Relaxed structures from a DFT study of F on O's site in BeO (P63mc)

They can include metastable forms and reference structures, such as a clean host or a free molecule. Learned potentials proposed many of the starting structures, and made any amorphous part.

A periodic cell (Be112FO111, charge +1), relaxed in r2SCAN:
224
Lattice="-1.3454 11.6517 -4.3705 -9.4179 6.991 4.3705 9.4179 -2.3303 8.741" pbc="T T T"
O -1.345 8.549 -2.717
O -2.69 10.882 -2.718
O 0 10.882 -2.718
O -4.03 13.203 -2.718
Be -1.345 10.088 -2.175
Be -2.828 12.349 -2.131
O 0 3.103 -0.532
O -1.344 5.435 -0.532
O -2.69 7.768 -0.533
O 0 7.767 -0.533
O -4.035 10.098 -0.535
O -1.345 10.099 -0.532
O 1.345 10.098 -0.535
O -5.38 12.429 -0.535
O -2.69 12.429 -0.545
O -6.726 14.759 -0.533
Be 0 1.553 -0.205
Be -1.354 3.89 -0.009
Be -2.693 6.216 -0.001
Be 0 6.216 0
Be -4.037 8.541 0.002
Be -1.345 8.539 0.004
Be 1.347 8.541 0.003
Be -5.383 10.874 0.003
Be -2.691 10.86 0.014
Be 0 10.86 0.015
Be -6.73 13.206 0.002
Be -4.049 13.213 0.014
Be -1.345 13.206 0.009
Be -8.072 15.532 -0.002
Be -9.416 17.855 -0.009
F -0.004 1.553 1.648
O -1.345 13.206 1.644
O -4.032 3.882 1.653
O -1.34 3.88 1.653
O 1.34 3.88 1.653
O -5.381 6.214 1.653
O -2.692 6.215 1.652
O 0 6.213 1.654
O 2.691 6.215 1.652
O -6.725 8.545 1.652
O -4.035 8.545 1.652
O -1.345 8.544 1.653
O 1.345 8.544 1.653
O 4.036 8.545 1.653
O -8.071 10.876 1.652
O -5.381 10.875 1.652
O -2.689 10.876 1.652
O -0.001 10.875 1.652
O 2.689 10.874 1.653
O -9.418 13.205 1.654
O -6.726 13.205 1.652
O -4.034 13.206 1.652
O -8.072 15.534 1.651
O -5.381 15.536 1.653
Be 1.489 0.694 2.242
Be -2.7 3.112 2.195
Be 2.7 3.112 2.196
Be 0 3.27 2.241
Be -4.038 5.439 2.186
Be 4.038 5.438 2.187
Be -1.355 5.46 2.189
Be 1.355 5.46 2.189
Be -5.377 7.767 2.184
Be -2.691 7.771 2.188
Be 0 7.772 2.189
Be 2.692 7.771 2.187
Be -6.724 10.1 2.182
Be -4.036 10.098 2.189
Be -1.345 10.096 2.192
Be 1.346 10.097 2.19
Be 4.032 10.097 2.185
Be -8.071 12.432 2.184
Be -5.381 12.428 2.188
Be -2.691 12.427 2.191
Be 0.001 12.427 2.192
Be -9.418 14.756 2.186
Be -6.724 14.756 2.187
Be -4.037 14.76 2.191
Be -8.057 17.069 2.188
O 1.346 0.777 3.826
O 4.036 0.778 3.836
O -2.69 3.107 3.838
O 0.001 3.108 3.826
O 2.691 3.107 3.839
O 5.382 3.107 3.838
O -6.728 5.439 3.839
O -4.036 5.438 3.837
O -1.345 5.436 3.837
O 1.345 5.436 3.837
O 4.036 5.437 3.837
O -8.076 7.77 3.838
O -5.383 7.768 3.839
O -2.69 7.767 3.838
O 0 7.766 3.839
O 2.691 7.768 3.838
O 5.383 7.769 3.839
O -6.729 10.097 3.84
O -4.036 10.098 3.838
O -1.345 10.098 3.839
O 1.345 10.098 3.838
O 4.038 10.098 3.839
O -8.073 12.426 3.839
O -5.382 12.427 3.838
O -2.69 12.428 3.837
O 0 12.429 3.837
O -6.728 14.758 3.837
O -4.036 14.758 3.839
Be 4.039 -0.778 4.375
Be 2.705 1.561 4.386
Be 5.385 1.556 4.373
Be -4.041 3.887 4.374
Be -1.358 3.892 4.386
Be 1.359 3.892 4.386
Be 4.042 3.887 4.375
Be -5.379 6.213 4.37
Be -2.693 6.217 4.374
Be 0 6.218 4.376
Be 2.694 6.217 4.374
Be 5.382 6.211 4.369
Be -6.717 8.548 4.362
Be -4.032 8.546 4.37
Be -1.345 8.545 4.373
Be 1.345 8.545 4.373
Be 4.034 8.543 4.37
Be 6.726 8.534 4.362
Be -8.064 10.881 4.362
Be -5.377 10.877 4.371
Be -2.69 10.875 4.373
Be -0.001 10.875 4.374
Be 2.687 10.876 4.37
Be -6.724 13.207 4.37
Be -4.035 13.204 4.372
Be -1.345 13.203 4.374
Be 1.345 13.205 4.372
Be -5.381 15.535 4.372
Be -2.691 15.532 4.369
O 6.725 -0.777 6.022
O 2.69 1.554 6.023
O 5.381 1.553 6.023
O -1.345 3.884 6.024
O 1.344 3.884 6.024
O 4.035 3.883 6.023
O 6.728 3.884 6.024
O -5.382 6.215 6.024
O -2.69 6.214 6.024
O 0 6.213 6.024
O 2.69 6.213 6.024
O 5.381 6.213 6.022
O -6.733 8.542 6.024
O -4.034 8.545 6.022
O -1.344 8.543 6.024
O 1.345 8.543 6.024
O 4.037 8.545 6.024
O -5.386 10.872 6.024
O -2.691 10.874 6.024
O 0 10.873 6.024
O 2.69 10.875 6.022
O -4.037 13.204 6.024
O -1.345 13.205 6.025
O 1.347 13.205 6.024
O -2.692 15.534 6.023
Be 4.037 0.775 6.559
Be 6.724 0.779 6.552
Be 0 3.108 6.562
Be 2.692 3.107 6.562
Be 5.381 3.107 6.556
Be 8.072 3.11 6.554
Be -4.032 5.436 6.558
Be -1.345 5.44 6.561
Be 1.345 5.44 6.561
Be 4.034 5.434 6.558
Be 6.727 5.435 6.557
Be 5.367 7.749 6.559
Be -5.356 7.765 6.559
Be -2.686 7.768 6.558
Be 0 7.768 6.559
Be 2.687 7.766 6.558
Be -4.033 10.1 6.558
Be -1.345 10.097 6.557
Be 1.342 10.097 6.557
Be 4.013 10.095 6.559
Be -2.691 12.427 6.557
Be 0 12.426 6.556
Be 2.689 12.429 6.557
Be -4.039 14.756 6.554
Be -1.345 14.754 6.553
O 8.076 -1.552 8.208
O 4.037 0.777 8.209
O 6.73 0.776 8.211
O 0 3.106 8.208
O 2.692 3.107 8.209
O 5.383 3.106 8.208
O -4.037 5.437 8.208
O -1.345 5.437 8.212
O 1.345 5.437 8.212
O 4.037 5.437 8.208
O -2.691 7.768 8.208
O 0 7.767 8.212
O 2.692 7.768 8.208
O -1.345 10.099 8.209
O 1.346 10.098 8.208
O -2.691 12.429 8.209
O 0 12.429 8.209
O -1.345 14.761 8.211
Be 6.717 -0.773 8.732
Be 5.378 1.556 8.741
Be 1.347 3.881 8.739
Be 4.037 3.884 8.742
Be -2.693 6.215 8.738
Be 0 6.214 8.737
Be 2.694 6.214 8.738
Be -1.347 8.547 8.738
Be 1.347 8.546 8.738
Be -2.69 10.874 8.742
Be 0 10.875 8.741
Be -1.345 13.2 8.741
O 1.346 3.883 10.393
O 0 6.214 10.402
O -1.346 8.545 10.393
Be 2.693 3.104 10.925
Be -1.359 5.43 10.901
Be 1.359 5.43 10.901
Be 0.001 7.783 10.901

A periodic cell (Be112FO111, charge -1), relaxed in r2SCAN:
224
Lattice="-1.3454 11.6517 -4.3705 -9.4179 6.991 4.3705 9.4179 -2.3303 8.741" pbc="T T T"
O -1.347 8.559 -2.72
O -2.696 10.89 -2.711
O -0.013 10.899 -2.744
O -4.026 13.191 -2.711
Be -1.354 10.136 -2.176
Be -2.687 12.432 -2.018
O -0.012 3.191 -0.691
O -1.349 5.447 -0.544
O -2.689 7.766 -0.533
O -0.001 7.77 -0.534
O -4.051 10.069 -0.523
O -1.351 10.1 -0.519
O 1.344 10.091 -0.533
O -5.413 12.428 -0.523
O -6.728 14.758 -0.532
O -2.829 12.347 -0.396
Be -1.335 3.886 -0.031
Be -2.687 6.213 -0.001
Be 0 6.216 -0.001
Be -4.039 8.533 0.001
Be 1.345 8.548 0
Be -1.344 8.55 0.002
Be -5.38 10.874 0.002
Be -0.002 10.881 0.028
Be -6.737 13.206 0.002
Be -8.071 15.538 -0.001
Be -5.377 15.532 0.002
Be -2.713 10.845 0.061
Be -4.072 13.198 0.061
F 0.454 1.806 1.035
O -1.329 3.86 1.627
O -5.375 6.207 1.647
O -2.684 6.203 1.65
O -6.702 8.55 1.606
O -8.057 10.893 1.605
O -9.423 13.213 1.644
O -4.022 3.874 1.653
O 1.348 3.905 1.658
O 0 6.212 1.651
O 2.692 6.221 1.656
O -4.031 8.532 1.654
O -1.342 8.536 1.656
O 1.347 8.542 1.654
O 4.038 8.55 1.656
O -2.697 10.841 1.697
O -5.382 10.874 1.656
O 0 10.859 1.673
O 2.692 10.874 1.655
O -6.737 13.213 1.655
O -4.066 13.214 1.696
O -8.08 15.545 1.651
O -5.389 15.539 1.655
O -1.353 13.195 1.767
Be 1.256 0.787 2.224
Be -0.04 3.021 2.229
Be -2.661 3.079 2.194
Be 2.677 3.098 2.184
Be -4.027 5.426 2.184
Be -1.333 5.415 2.183
Be 1.345 5.426 2.194
Be 4.033 5.436 2.187
Be -5.373 7.763 2.179
Be -2.684 7.759 2.187
Be 0.002 7.762 2.186
Be 2.692 7.769 2.188
Be -6.727 10.098 2.17
Be -4.039 10.089 2.203
Be -1.344 10.093 2.203
Be 1.343 10.1 2.191
Be 4.037 10.103 2.187
Be -8.074 12.438 2.181
Be -5.389 12.43 2.203
Be -2.669 12.438 2.18
Be -0.034 12.443 2.174
Be -9.424 14.772 2.185
Be -6.733 14.767 2.188
Be -4.041 14.759 2.2
Be -8.086 17.109 2.183
O -8.004 7.713 3.677
O 4.049 0.777 3.845
Be -0.062 1.519 3.797
O 2.694 3.108 3.843
O 5.383 3.109 3.837
O -6.72 5.427 3.826
O -4.036 5.434 3.835
O -1.35 5.439 3.836
O 1.356 5.45 3.846
O 4.041 5.442 3.838
O -5.374 7.762 3.83
O -2.689 7.765 3.838
O 0.004 7.765 3.838
O 2.701 7.773 3.839
O 5.393 7.78 3.839
O -6.742 10.089 3.824
O 1.357 10.094 3.842
O 4.055 10.101 3.838
O -8.072 12.437 3.832
O -6.728 14.76 3.84
O -4.044 14.761 3.849
O 1.411 0.743 3.885
O -2.692 3.1 3.851
O 0.005 3.182 3.887
O -4.049 10.09 3.85
O -1.343 10.092 3.853
O -5.395 12.422 3.85
O -2.709 12.417 3.866
O 0.014 12.418 3.86
Be -9.352 8.58 3.983
Be -8.065 6.22 4.338
Be -1.347 13.201 4.347
Be 4.03 -0.773 4.37
Be 2.688 1.552 4.393
Be 5.379 1.554 4.367
Be -1.341 3.878 4.397
Be 1.346 3.882 4.392
Be 4.031 3.882 4.369
Be -5.381 6.212 4.369
Be -2.688 6.21 4.367
Be 0.003 6.206 4.368
Be 2.694 6.217 4.37
Be 5.386 6.223 4.37
Be -6.73 8.53 4.365
Be -4.039 8.539 4.373
Be -1.343 8.541 4.371
Be 1.351 8.543 4.368
Be 4.048 8.55 4.374
Be 6.744 8.568 4.382
Be -8.086 10.878 4.367
Be -5.397 10.867 4.377
Be -2.697 10.874 4.374
Be 0.007 10.876 4.371
Be 2.704 10.873 4.373
Be -6.732 13.206 4.378
Be -4.04 13.199 4.375
Be 1.349 13.194 4.368
Be -5.384 15.537 4.374
O 6.725 -0.772 6.004
O 2.702 1.554 6.04
O 5.386 1.555 6.02
O -1.359 3.887 6.04
O 1.358 3.886 6.039
O 4.044 3.885 6.02
O 6.726 3.894 6.016
O -5.384 6.214 6.021
O -2.694 6.213 6.019
O 0 6.211 6.021
O 2.696 6.216 6.021
O 5.386 6.22 6.019
O -6.705 8.535 6.027
O -4.033 8.543 6.021
O -1.345 8.543 6.021
O 1.347 8.544 6.018
O 4.04 8.546 6.023
O -5.383 10.875 6.025
O -2.695 10.872 6.027
O 0.002 10.873 6.024
O 2.697 10.872 6.022
O -4.04 13.208 6.03
O -1.347 13.201 6.019
O 1.357 13.196 6.023
O -2.691 15.534 6.011
Be 6.728 0.78 6.543
Be -0.003 3.063 6.536
Be 8.067 3.118 6.545
Be 1.349 5.429 6.55
Be 4.043 5.435 6.548
Be -2.696 7.766 6.547
Be 0.001 7.765 6.544
Be 2.698 7.769 6.546
Be -1.347 10.102 6.548
Be 1.348 10.101 6.548
Be 0 12.43 6.548
Be -1.342 14.754 6.537
Be 4.034 0.779 6.559
Be 2.693 3.1 6.555
Be 5.384 3.108 6.553
Be -4.043 5.438 6.554
Be -1.348 5.43 6.552
Be 6.73 5.449 6.556
Be -5.392 7.772 6.563
Be 5.388 7.775 6.565
Be -4.042 10.096 6.556
Be 4.047 10.098 6.565
Be -2.691 12.429 6.552
Be 2.703 12.424 6.557
Be -4.034 14.76 6.558
O 8.094 -1.542 8.159
O 4.05 0.771 8.212
O 6.737 0.775 8.195
O -0.005 3.116 8.216
O 2.7 3.098 8.204
O 5.388 3.102 8.206
O -4.04 5.437 8.206
O -1.348 5.442 8.203
O 1.35 5.439 8.199
O 4.041 5.424 8.195
O -2.693 7.77 8.194
O 0.001 7.773 8.193
O 2.694 7.769 8.19
O -1.349 10.107 8.195
O 1.337 10.107 8.196
O -2.689 12.436 8.207
O 0 12.434 8.204
O -1.343 14.766 8.193
Be 5.394 1.547 8.743
Be -1.343 3.879 8.73
Be 1.344 3.866 8.713
Be 4.039 3.874 8.735
Be -2.696 6.218 8.726
Be 0.002 6.214 8.715
Be 2.704 6.216 8.713
Be -1.356 8.554 8.711
Be 1.356 8.554 8.712
Be -2.695 10.883 8.735
Be -0.005 10.882 8.733
Be -1.344 13.218 8.739
Be 6.757 -0.776 8.753
O 1.356 3.857 10.349
O -1.364 8.565 10.344
O 0.006 6.218 10.364
Be 1.394 5.407 10.829
Be -0.002 7.822 10.83
Be 2.699 3.095 10.915
Be -1.358 5.43 10.881

A periodic cell (Be112FO111, charge -3), relaxed in r2SCAN:
224
Lattice="-1.3454 11.6517 -4.3705 -9.4179 6.991 4.3705 9.4179 -2.3303 8.741" pbc="T T T"
O -2.707 10.895 -2.755
O -1.342 8.568 -2.72
O 0.031 10.895 -2.717
O -4.228 13.197 -2.726
Be -1.326 10.157 -2.193
Be -2.873 12.425 -2.236
O -0.111 3.221 -0.695
O -1.373 5.486 -0.563
O -2.692 12.446 -0.629
O -2.694 7.793 -0.542
O -0.004 7.779 -0.534
O -4.028 10.118 -0.548
O -1.331 10.116 -0.538
O 1.373 10.063 -0.525
O -5.399 12.425 -0.524
O -6.734 14.748 -0.528
Be 0.239 1.768 -0.053
Be -1.404 3.917 0.006
Be -2.694 6.234 0.011
Be 0.006 6.194 -0.002
Be 1.355 8.526 0
Be -4.031 8.567 0.005
Be -1.343 8.56 -0.004
Be -5.376 10.882 0.003
Be -2.659 10.925 -0.019
Be 2.706 10.86 0.006
Be -6.73 13.202 0.013
Be -4 13.22 -0.019
Be -8.069 15.541 0.001
Be 0.035 10.849 0.053
F -0.764 1.799 1.192
O -4.104 3.897 1.65
O -1.525 4 1.576
O -5.396 6.218 1.645
O -6.725 8.547 1.636
O 4.035 8.539 1.647
O -4.034 8.569 1.64
O -1.343 8.55 1.648
O -8.068 10.879 1.624
O -5.376 10.877 1.644
O -2.683 10.882 1.638
O -9.421 13.212 1.645
O -4.028 13.197 1.64
O 1.442 3.936 1.73
O -0.005 6.216 1.653
O 2.698 6.218 1.664
O -2.724 6.264 1.651
O 1.35 8.531 1.657
O 0.009 10.84 1.693
O 2.685 10.866 1.659
O -6.727 13.199 1.656
O -8.069 15.531 1.652
O -5.381 15.517 1.65
Be 0.632 2.486 1.751
O -1.333 13.179 1.814
Be -2.708 3.143 2.155
Be -4.047 5.447 2.185
Be -1.363 5.411 2.175
Be 1.329 5.42 2.217
Be 4.034 5.43 2.189
Be -5.382 7.773 2.236
Be -2.7 7.781 2.189
Be -0.006 7.753 2.182
Be 2.691 7.753 2.185
Be -6.725 10.087 2.202
Be -4.031 10.107 2.183
Be -1.348 10.101 2.188
Be 1.344 10.083 2.201
Be 4.029 10.092 2.181
Be -8.075 12.414 2.223
Be -5.372 12.423 2.186
Be -2.651 12.444 2.18
Be -0.02 12.435 2.184
Be -6.725 14.747 2.189
Be -4.027 14.745 2.179
Be -9.417 14.766 2.19
Be -8.057 17.093 2.187
Be 1.511 0.81 2.332
Be 2.754 3.105 2.268
Be 0.177 1.638 3.666
O -8.095 7.681 3.722
O -2.693 3.103 3.828
O 5.399 3.104 3.847
O -6.722 5.425 3.836
O -4.021 5.411 3.835
O -1.345 5.441 3.841
O 4.038 5.428 3.849
O -5.278 7.707 3.807
O 5.354 7.737 3.827
O -2.661 7.769 3.836
O 0.003 7.765 3.838
O 2.684 7.76 3.84
O -6.694 10.114 3.812
O -4.026 10.095 3.834
O -1.351 10.096 3.843
O 1.332 10.083 3.848
O 3.981 10.082 3.821
O -5.382 12.421 3.839
O -8.082 12.453 3.836
O -6.72 14.746 3.839
O -4.042 14.74 3.835
O 4.109 0.754 3.871
O 2.733 3.1 3.902
O 1.353 5.455 3.87
O -2.71 12.412 3.865
O 0.015 12.412 3.874
O 1.511 0.682 3.974
O 0.016 3.146 4.038
Be 6.709 8.565 4.316
Be 5.353 10.854 4.335
Be -1.349 13.204 4.339
Be 2.751 1.536 4.437
Be 5.409 1.547 4.382
Be -4.022 3.873 4.362
Be -1.31 3.856 4.36
Be 1.331 3.868 4.397
Be 4.049 3.881 4.397
Be -8.071 6.225 4.361
Be -5.367 6.241 4.358
Be -2.682 6.205 4.356
Be -0.005 6.197 4.368
Be 2.686 6.206 4.378
Be 5.376 6.211 4.367
Be -4.053 8.521 4.357
Be -1.342 8.54 4.366
Be 1.34 8.532 4.371
Be 4.024 8.54 4.362
Be -5.388 10.851 4.372
Be -2.7 10.87 4.374
Be -0.008 10.873 4.374
Be 2.669 10.867 4.376
Be -6.751 13.171 4.376
Be -4.044 13.189 4.373
Be 1.339 13.201 4.382
Be -5.378 15.517 4.365
Be -2.685 15.519 4.352
Be -8.114 10.639 4.479
Be -7.217 8.754 4.652
O 6.701 -0.769 5.985
O 5.383 1.564 6.028
O 4.056 3.894 6.043
O 6.725 3.904 6.016
O -5.351 6.192 6.03
O -2.683 6.208 6.019
O 0.002 6.208 6.028
O 2.698 6.214 6.031
O 5.383 6.223 6.021
O -3.97 8.541 6.025
O -1.324 8.541 6.021
O 1.342 8.535 6.024
O 4.014 8.534 6.018
O -5.34 10.878 6.039
O -2.682 10.871 6.029
O -0.016 10.868 6.029
O 2.625 10.869 6.027
O -4.04 13.2 6.027
O -1.353 13.197 6.02
O 1.325 13.204 6.033
O -2.699 15.511 5.99
O 2.722 1.558 6.074
O -1.368 3.889 6.053
O 1.38 3.896 6.071
O -6.534 8.534 6.115
Be 6.72 0.775 6.549
Be 0.003 3.062 6.498
Be -4.024 5.416 6.547
Be -2.664 7.759 6.544
Be 5.378 7.777 6.544
Be -2.692 12.428 6.55
Be -4.039 14.753 6.549
Be -1.35 14.756 6.54
Be 4.041 0.773 6.576
Be 2.699 3.109 6.577
Be 5.39 3.114 6.569
Be 8.067 3.12 6.552
Be -1.345 5.418 6.553
Be 1.35 5.426 6.565
Be 4.043 5.442 6.566
Be 6.734 5.457 6.556
Be -5.283 7.743 6.568
Be 0.005 7.755 6.553
Be 2.688 7.758 6.557
Be -4.017 10.087 6.558
Be -1.348 10.096 6.553
Be 1.317 10.093 6.561
Be 3.952 10.095 6.567
Be -0.014 12.431 6.554
Be 2.667 12.43 6.561
O 7.929 -1.637 8.087
O 4.026 0.767 8.221
O 6.678 0.767 8.177
O 0.001 3.114 8.219
O 2.699 3.105 8.222
O 5.379 3.115 8.212
O -4.024 5.416 8.202
O -1.346 5.434 8.202
O 1.351 5.443 8.211
O 4.043 5.447 8.208
O -2.672 7.762 8.192
O 0.005 7.77 8.198
O 2.696 7.769 8.201
O -1.344 10.105 8.198
O 1.337 10.097 8.207
O -2.693 12.427 8.207
O -0.005 12.428 8.209
O -1.354 14.744 8.195
Be 1.338 3.873 8.728
Be -2.689 6.208 8.728
Be -0.003 6.209 8.732
Be -1.348 8.55 8.719
Be 1.353 8.545 8.741
Be -2.687 10.879 8.741
Be 0 10.878 8.746
Be -1.349 13.216 8.74
Be 5.37 1.55 8.75
Be 4.036 3.89 8.755
Be 2.697 6.217 8.75
O -1.38 8.57 10.336
O 1.34 3.864 10.363
O -0.015 6.216 10.355
Be 2.685 3.113 10.929
Be -1.373 5.424 10.906
Be 1.346 5.421 10.885
Be -0.032 7.798 10.859

A periodic cell (Be112FO111, charge -2, atomic moments summing to 0.6 μB), relaxed in r2SCAN:
224
Lattice="-1.3454 11.6517 -4.3705 -9.4179 6.991 4.3705 9.4179 -2.3303 8.741" pbc="T T T"
O -2.796 10.814 -2.772
O 0.046 10.861 -2.789
O -1.35 8.559 -2.715
O -4.049 13.183 -2.723
Be -1.385 10.307 -2.147
Be -2.573 12.419 -1.978
O -0.007 3.17 -0.658
O -1.344 5.447 -0.543
O -2.692 7.763 -0.531
O 0 7.772 -0.531
O -4.062 10.068 -0.523
O -1.36 10.09 -0.483
O 1.343 10.101 -0.534
O -5.421 12.428 -0.522
O -6.724 14.756 -0.531
O -2.852 12.352 -0.356
Be 0.087 1.568 -0.334
Be -1.332 3.885 -0.017
Be -2.685 6.215 -0.001
Be 0.002 6.221 0.002
Be -4.038 8.534 -0.001
Be -1.346 8.55 0.001
Be 1.34 8.558 -0.004
Be -5.382 10.876 0.002
Be -0.015 10.899 0.022
Be -6.739 13.207 0.004
Be -8.067 15.539 0.002
Be -2.716 10.849 0.063
Be -4.082 13.204 0.063
F 0.558 1.769 1.073
O -1.337 3.894 1.628
O -5.368 6.205 1.64
O -6.697 8.551 1.607
O 4.035 8.554 1.649
O -8.06 10.89 1.618
O -9.421 13.215 1.648
O -4.017 3.872 1.658
O 1.349 3.91 1.669
O -2.685 6.213 1.65
O 0.003 6.22 1.655
O 2.693 6.229 1.658
O -4.03 8.536 1.652
O -1.341 8.535 1.663
O 1.346 8.551 1.654
O -2.701 10.844 1.708
O -5.383 10.876 1.657
O 0.001 10.865 1.677
O 2.696 10.877 1.652
O -6.737 13.211 1.658
O -4.073 13.219 1.707
O -8.069 15.54 1.651
O -5.388 15.541 1.66
O -1.355 13.202 1.773
Be -2.627 3.049 2.203
Be 2.686 3.083 2.174
Be -4.02 5.421 2.185
Be -1.335 5.428 2.184
Be 1.347 5.422 2.195
Be 4.036 5.442 2.188
Be -5.368 7.761 2.182
Be -2.685 7.764 2.188
Be 0.003 7.766 2.186
Be 2.689 7.774 2.185
Be -6.727 10.098 2.181
Be -4.041 10.091 2.206
Be -1.345 10.095 2.2
Be 1.345 10.107 2.188
Be 4.039 10.104 2.188
Be -8.077 12.439 2.187
Be -5.392 12.43 2.207
Be -2.673 12.441 2.179
Be -0.031 12.447 2.169
Be -9.434 14.793 2.183
Be -6.735 14.768 2.188
Be -4.043 14.763 2.205
Be -8.076 17.119 2.172
Be 0.91 0.656 2.286
Be -0.095 3.012 2.282
O -7.989 7.708 3.672
O 4.057 0.78 3.844
Be -0.098 1.546 3.841
O 2.698 3.117 3.846
O 5.388 3.112 3.838
O -6.703 5.419 3.811
O -4.027 5.434 3.836
O 4.039 5.444 3.839
O -1.35 5.452 3.84
O 1.36 5.463 3.849
O -5.355 7.758 3.819
O -2.682 7.77 3.839
O 0.006 7.771 3.84
O 2.696 7.777 3.836
O 5.374 7.769 3.814
O -6.738 10.101 3.821
O 1.357 10.097 3.842
O 4.053 10.099 3.834
O -8.074 12.437 3.836
O -6.729 14.763 3.841
O 1.397 0.768 3.889
O -2.692 3.105 3.865
O 0.013 3.223 3.934
O -4.046 10.093 3.852
O -1.34 10.096 3.855
O -5.396 12.429 3.852
O -2.707 12.421 3.865
O 0.015 12.421 3.858
O -4.043 14.765 3.854
Be -8.048 6.213 4.333
Be -1.346 13.203 4.349
Be 4.026 -0.765 4.363
Be 2.683 1.557 4.362
Be 5.381 1.556 4.367
Be -4.029 3.882 4.374
Be -1.343 3.892 4.409
Be 1.358 3.896 4.398
Be 4.033 3.882 4.364
Be -5.373 6.214 4.368
Be -2.686 6.216 4.37
Be 0.005 6.211 4.37
Be 2.696 6.222 4.371
Be 5.383 6.221 4.371
Be -6.708 8.536 4.398
Be -4.033 8.541 4.379
Be -1.34 8.546 4.372
Be 1.35 8.547 4.369
Be 4.043 8.549 4.372
Be 6.724 8.546 4.376
Be -8.082 10.872 4.391
Be -5.396 10.871 4.385
Be -2.696 10.878 4.375
Be 0.008 10.88 4.372
Be 2.707 10.873 4.375
Be -6.735 13.208 4.382
Be -4.04 13.201 4.375
Be 1.354 13.194 4.368
Be -5.387 15.542 4.372
O 6.731 -0.772 6.012
O 2.703 1.554 6.034
O 5.39 1.554 6.022
O 4.044 3.876 6.02
O 6.728 3.892 6.018
O -5.362 6.215 6.016
O -2.686 6.217 6.023
O 0.001 6.216 6.025
O 2.692 6.215 6.024
O 5.365 6.193 6.018
O -3.995 8.549 6.023
O -1.336 8.547 6.023
O 1.342 8.547 6.02
O 4.012 8.538 6.02
O -6.584 8.597 5.989
O -5.364 10.901 6.026
O -2.686 10.88 6.027
O 0.002 10.877 6.025
O 2.691 10.872 6.022
O -4.035 13.214 6.025
O -1.342 13.204 6.017
O 1.36 13.195 6.019
O -2.689 15.539 6.012
O -1.361 3.895 6.053
O 1.365 3.892 6.05
Be -0.001 3.07 6.538
Be 8.071 3.124 6.549
Be 4.038 5.424 6.548
Be -5.383 7.788 6.55
Be 0.002 7.77 6.548
Be 2.688 7.769 6.549
Be -1.339 14.756 6.542
Be 4.035 0.781 6.556
Be 6.733 0.781 6.552
Be 2.696 3.096 6.553
Be 5.388 3.108 6.553
Be -4.038 5.444 6.554
Be -1.346 5.436 6.559
Be 1.35 5.432 6.554
Be 6.739 5.463 6.552
Be -2.683 7.771 6.552
Be 5.356 7.752 6.554
Be -4.036 10.101 6.553
Be -1.344 10.106 6.551
Be 1.348 10.105 6.551
Be 4.053 10.094 6.56
Be -2.687 12.436 6.555
Be 0.003 12.435 6.553
Be 2.711 12.423 6.557
Be -4.038 14.762 6.551
O 8.106 -1.544 8.173
O 4.053 0.771 8.211
O 6.741 0.774 8.197
O -0.003 3.118 8.219
O 2.703 3.096 8.204
O 5.392 3.099 8.206
O -4.036 5.442 8.208
O -1.345 5.446 8.208
O 1.35 5.441 8.202
O 4.038 5.421 8.198
O -2.684 7.772 8.202
O 0.002 7.774 8.198
O 2.687 7.769 8.194
O -1.346 10.109 8.2
O 1.334 10.106 8.2
O -2.688 12.439 8.206
O 0.001 12.436 8.204
O -1.341 14.763 8.182
Be -1.342 3.884 8.735
Be 1.348 3.868 8.714
Be 4.043 3.872 8.735
Be -2.693 6.221 8.734
Be 0.004 6.217 8.724
Be 2.705 6.217 8.718
Be -1.35 8.557 8.722
Be 1.353 8.554 8.723
Be -2.692 10.889 8.739
Be -0.004 10.889 8.74
Be 6.761 -0.783 8.77
Be 5.401 1.542 8.752
Be -1.344 13.23 8.764
O 1.361 3.856 10.345
O 0.01 6.219 10.367
O -1.355 8.564 10.357
Be 1.4 5.406 10.837
Be 2.707 3.095 10.912
Be -1.348 5.433 10.897
Be 0.002 7.812 10.856
